Relaxed structures: Cd7HgSe7Te

One point defect at a time was put into Cd7HgSe7Te: Se vacancy (site 6 of 7); Se vacancy (site 7 of 7); Cd vacancy (site 2 of 7). The perfect cell has 32 atoms. Its lattice was held, and the atoms relaxed.

A neutral Se vacancy (site 6 of 7) in Cd7HgSe7Te (Cm), 32-atom cell, relaxed in r2SCAN:
31
Lattice="-1.946 -4.3825 7.3281 1.946 -4.3825 -7.3281 12.848 2.1912 7.331" pbc="T T T"
Cd 4.857 -4.381 -3.939
Se 3.338 -4.371 -1.696
Cd 0.714 -4.447 -1.622
Cd 7.628 -4.409 -0.59
Cd 3.847 -6.592 -0.296
Cd 3.839 -2.164 -0.276
Se 6.47 -2.188 0.372
Cd 10.311 -2.157 1.282
Te 2.088 -6.606 1.86
Te 2.064 -2.206 1.904
Cd 6.582 -6.579 3.031
Cd 6.637 -2.177 3.042
Cd 2.839 -4.465 3.437
Se 9.265 -2.175 3.687
Se 5.457 -4.366 4.007
Se 5.493 -0.009 4.082
Cd -1.192 -4.44 4.658
Cd 9.875 -4.404 5.059
Cd 9.797 0.021 5.143
Se 1.334 -4.39 5.6
Se 12.376 -4.535 5.814
Se 12.34 0.055 5.89
Cd 5.648 -4.373 6.658
Se 8.268 -4.326 7.257
Se 8.303 -0.077 7.385
Se 4.5 -2.208 7.698
Hg 12.425 1.265 8.382
Hg 11.773 -4.973 8.928
Cd 8.835 -2.265 8.922
Se 11.401 -2.455 9.37
Se 7.231 -2.209 11.034

A neutral Se vacancy (site 6 of 7) in Cd7HgSe7Te (Cm), 32-atom cell, relaxed in PBEsol:
31
Lattice="-1.9283 -4.3445 7.2622 1.9283 -4.3445 -7.2622 12.7386 2.1722 7.2671" pbc="T T T"
Cd 4.821 -4.354 -3.867
Cd 0.696 -4.446 -1.556
Se 3.298 -4.348 -1.642
Cd 7.577 -4.333 -0.56
Cd 3.798 -6.547 -0.242
Cd 3.756 -2.141 -0.25
Se 6.366 -2.156 0.356
Cd 10.653 -2.073 1.283
Te 1.982 -6.588 1.862
Te 1.983 -2.181 1.917
Cd 6.533 -6.514 3.01
Cd 6.632 -2.158 2.99
Cd 2.787 -4.451 3.41
Se 9.262 -2.146 3.554
Se 5.394 -4.313 3.958
Se 5.461 -0.018 4.051
Cd -1.205 -4.417 4.624
Cd 9.772 -4.322 4.99
Cd 9.67 0 5.062
Se 1.298 -4.348 5.564
Se 12.237 -4.537 5.837
Se 12.206 0.027 5.828
Cd 5.598 -4.345 6.602
Se 8.202 -4.256 7.171
Se 8.256 -0.009 7.321
Se 4.462 -2.177 7.628
Hg 12.254 1.176 8.279
Hg 11.597 -4.962 8.794
Cd 8.763 -2.201 8.801
Se 11.312 -2.441 9.287
Se 7.184 -2.172 10.918

A neutral Se vacancy (site 7 of 7) in Cd7HgSe7Te (Cm), 32-atom cell, relaxed in r2SCAN:
31
Lattice="-1.946 -4.3825 7.3281 1.946 -4.3825 -7.3281 12.848 2.1912 7.331" pbc="T T T"
Cd 4.918 -4.422 -3.849
Se 3.249 -4.366 -1.764
Cd 7.659 -4.324 -0.624
Cd 3.843 -6.582 -0.402
Cd 3.933 -2.18 -0.348
Se 6.507 -2.12 0.398
Te 2.143 -2.131 1.818
Te 2.305 -6.543 1.957
Cd 10.173 -2.035 1.961
Se 12.927 -2.246 2.283
Cd 6.499 -6.438 3.021
Cd 7.313 -1.91 3.055
Cd 3.003 -4.246 3.442
Se 5.646 -4.095 3.946
Se 5.585 0.019 4.022
Cd 9.466 -0.324 4.784
Cd -1.294 -4.497 4.902
Cd 13.489 -2.23 4.905
Se 1.34 -4.402 5.533
Cd 9.838 -5.066 5.614
Se 12.084 -0.097 5.736
Se 12.355 -4.491 5.959
Cd 5.62 -4.323 6.593
Se 8.291 0.143 7.34
Se 8.164 -4.362 7.477
Se 4.475 -2.13 7.657
Hg 12.215 0.004 8.435
Hg 12.392 -4.506 8.725
Cd 8.695 -2.048 8.762
Se 11.223 -2.226 9.577
Se 7.181 -2.244 10.987

A neutral Se vacancy (site 7 of 7) in Cd7HgSe7Te (Cm), 32-atom cell, relaxed in PBEsol:
31
Lattice="-1.9283 -4.3445 7.2622 1.9283 -4.3445 -7.2622 12.7386 2.1722 7.2671" pbc="T T T"
Cd 4.875 -4.388 -3.813
Cd 0.641 -4.377 -2.405
Se 3.224 -4.33 -1.742
Cd 7.603 -4.287 -0.61
Cd 3.807 -6.53 -0.39
Cd 3.905 -2.162 -0.337
Se 6.46 -2.101 0.403
Te 2.119 -2.113 1.799
Te 2.282 -6.489 1.946
Cd 10.087 -2.022 1.934
Se 12.817 -2.227 2.263
Cd 6.436 -6.375 2.997
Cd 7.258 -1.88 3.03
Cd 2.977 -4.208 3.408
Se 5.599 -4.043 3.905
Se 5.54 0.02 3.991
Cd 9.382 -0.334 4.724
Cd -1.284 -4.47 4.863
Se 1.33 -4.369 5.486
Cd 9.755 -5.009 5.554
Se 11.971 -0.102 5.689
Se 12.26 -4.453 5.906
Cd 5.571 -4.283 6.53
Se 8.233 0.149 7.278
Se 8.091 -4.323 7.413
Se 4.437 -2.11 7.59
Hg 12.105 0.001 8.367
Hg 12.28 -4.464 8.631
Cd 8.616 -2.03 8.689
Se 11.126 -2.211 9.495
Se 7.112 -2.231 10.889

A neutral Cd vacancy (site 2 of 7) in Cd7HgSe7Te (Cm), 32-atom cell, relaxed in r2SCAN:
31
Lattice="-1.946 -4.3825 7.3281 1.946 -4.3825 -7.3281 12.848 2.1912 7.331" pbc="T T T"
Cd 4.965 -4.383 -3.783
Cd 0.649 -4.384 -2.436
Se 3.254 -4.387 -1.747
Cd 7.59 -4.321 -0.635
Cd 3.95 -6.577 -0.372
Cd 3.996 -2.188 -0.396
Se 6.454 -2.189 0.439
Cd 10.538 -2.192 1.626
Te 2.262 -6.575 1.908
Te 2.271 -2.191 1.888
Se 13.177 -2.194 2.233
Cd 6.541 -6.574 3.107
Cd 3.012 -4.384 3.546
Se 8.956 -2.191 3.707
Se 5.537 -4.312 4.058
Se 5.544 -0.076 4.052
Cd 9.655 -4.291 5.11
Cd 9.659 -0.094 5.11
Se 1.294 -4.378 5.577
Se 12.271 -4.379 5.828
Se 12.275 -0.005 5.829
Cd 5.647 -4.438 6.7
Se 8.236 -4.4 7.406
Se 8.234 0.021 7.402
Se 4.532 -2.189 7.718
Hg 12.366 -4.382 8.512
Hg 12.387 -0.002 8.517
Cd 8.6 -2.188 8.837
Se 11.219 -2.19 9.551
Se 7.21 -2.192 11.1
Cd 11.531 -2.19 12.215

A neutral Cd vacancy (site 2 of 7) in Cd7HgSe7Te (Cm), 32-atom cell, relaxed in PBEsol:
31
Lattice="-1.9283 -4.3445 7.2622 1.9283 -4.3445 -7.2622 12.7386 2.1722 7.2671" pbc="T T T"
Cd 4.936 -4.348 -3.751
Cd 0.654 -4.345 -2.412
Se 3.235 -4.346 -1.73
Cd 7.514 -4.27 -0.639
Cd 3.924 -6.52 -0.366
Cd 3.976 -2.168 -0.383
Se 6.407 -2.17 0.478
Cd 10.441 -2.173 1.623
Te 2.249 -6.519 1.893
Te 2.248 -2.173 1.87
Se 13.06 -2.174 2.216
Cd 6.468 -6.517 3.088
Cd 2.998 -4.344 3.513
Se 8.828 -2.173 3.664
Se 5.511 -4.243 4.008
Se 5.52 -0.108 4.002
Cd 9.573 -4.245 5.059
Cd 9.574 -0.102 5.058
Se 1.289 -4.343 5.528
Se 12.164 -4.338 5.778
Se 12.166 -0.007 5.777
Cd 5.589 -4.411 6.63
Se 8.161 -4.366 7.337
Se 8.16 0.024 7.335
Se 4.504 -2.17 7.651
Hg 12.269 -4.343 8.443
Hg 12.277 -0.002 8.444
Cd 8.518 -2.17 8.757
Se 11.117 -2.172 9.466
Se 7.141 -2.172 11.003
Cd 11.437 -2.171 12.108
